Orthorhombic HfGeO4 from first principles

This crystal was modelled from TiSiO4 (Fmmm; itself made from SiO2 by substitution) by replacing Ti by Hf, then replacing Si by Ge.

The geometry is from PBEsol (VASP, 520 eV cutoff) under symmetry constraints. Single-point runs followed with the hybrid HSE06@PBE (GPAW). Values from the machine-learned potential MACE-MPA-0 follow a separate relaxation.

Computing times, on virtual CPUs of a shared server
Method | k-points | One run
PBEsol (VASP) | 5×5×5 | not given
HSE06@PBE (GPAW) | 3×3×3 | 8.2 min on 6 CPUs
MACE-MPA-0 | n/a | under 1 s on 1 CPU
One run is the wall time to compute the 12-atom cell from scratch, at fixed geometry with those k-points, plus any analysis of its bands, orbitals and charges, which differs between methods.

A machine-learned potential finds that this structure, once disturbed, distorts and gains at least 21 meV per atom.

The crystal is orthorhombic (Fmmm). Its primitive cell in extended XYZ format, in Å:
12
Lattice="0 0 5.8627 -4.7166 -5.2171 -2.9314 5.5747 -5.0399 -2.9314" pbc="T T T"
O -2.358 -2.609 -1.466
O 2.787 -2.52 1.466
O 2.787 -2.52 -1.466
O -2.358 -2.609 1.466
O -2.595 -4.996 2.931
O -0.007 -2.134 0
O 0.865 -8.123 0
O 3.453 -5.261 -2.931
Ge -2.985 -3.302 2.931
Ge -1.731 -1.915 0
Hf 1.874 -1.694 0
Hf 3.701 -3.346 2.931

At 0 K, MACE-MPA-0 finds it unstable, with imaginary vibration at the zone centre (down to 110i cm⁻¹).

Property | Method and value
Band gap (eV) | PBEsol gives 3.95, HSE06@PBE gives 5.72
Formation energy (eV/atom) | PBEsol gives −2.460, MACE-MPA-0 gives −2.571
Volume per atom (Å³) | PBEsol gives 25.82, MACE-MPA-0 gives 26.52
Bulk modulus (GPa) | MACE-MPA-0 gives 77

In PBEsol the gap is nearly direct; the valence edge is mainly O p.

A sample of this composition has been made, with a cell that fits I41/a (quoted by Shwetha et al., 2014).